Monoclinic BiAlB2O6 from first principles

BiAlB2O6 was modelled from BiB3O6 (C2) by replacing 33.3% of the B by Al in an ordered pattern.

Method
Structure relaxed by PBEsol in the program VASP. Also run on that structure: G0W0@PBEsol (VASP). Relaxed separately: the machine-learned potential SevenNet-0.

Computing times, on virtual CPUs of a shared Intel Xeon server
Method | k-points | One run
PBEsol (VASP) | 6×6×4 | not given
MS2 (GPAW) | 6×6×4 | 4.1 min on 6 CPUs
HSE06@PBE (GPAW) | 3×3×2 | 94 s on 2 CPUs
G0W0@PBEsol (VASP) | 3×3×2 | not given
SevenNet-0 | n/a | under 1 s on 1 CPU
One run is the wall time to compute the 10-atom cell from scratch, at fixed geometry with those k-points, plus any analysis of its bands, orbitals and charges, which differs between methods.

The G0W0@PBEsol k-mesh misses a band edge, which was reached by a step of 0.24 eV along the PBEsol bands. Spin-orbit coupling is left out of the properties listed below, though the crystal holds Bi.

Structure
data_BiAlB2O6
_symmetry_space_group_name_H-M 'C2'
_symmetry_Int_Tables_number 5
_cell_length_a 7.321
_cell_length_b 5.729
_cell_length_c 6.981
_cell_angle_alpha 90
_cell_angle_beta 105.78
_cell_angle_gamma 90
loop_
_atom_site_label
_atom_site_fract_x
_atom_site_fract_y
_atom_site_fract_z
Al1 0 0.7211 0.5
B1 0.2493 0.0575 0.7198
O1 0.3346 0.0512 0.5718
O2 0.211 0.6974 0.1133
O3 0.3989 0.3983 0.2884
Bi1 0 0.955 0

Al has 4 O at 1.73 to 1.78 Å; Bi has 4 O at 2.13 to 2.35 Å; B has 3 O at 1.35 to 1.41 Å.

Stability
At 0 K, PBEsol finds no imaginary vibration at the zone centre.

Properties
Property | Method and value
Band gap (eV) | PBEsol gives 4.10, G0W0@PBEsol gives 6.26
Formation energy (eV/atom) | PBEsol gives −2.354, SevenNet-0 gives −2.352
Volume per atom (Å³) | PBEsol gives 14.09, SevenNet-0 gives 14.73
Mean static permittivity | PBEsol gives 6.8
Bulk modulus (GPa) | PBEsol gives 30, SevenNet-0 gives 26
Harmonic-mean electron mass (m_e) | PBEsol gives 0.854

In PBEsol the gap is indirect; the valence edge is mainly O p. Local-orbital LDA in the program CP2K has no result, as its relaxation didn't settle in 14 steps.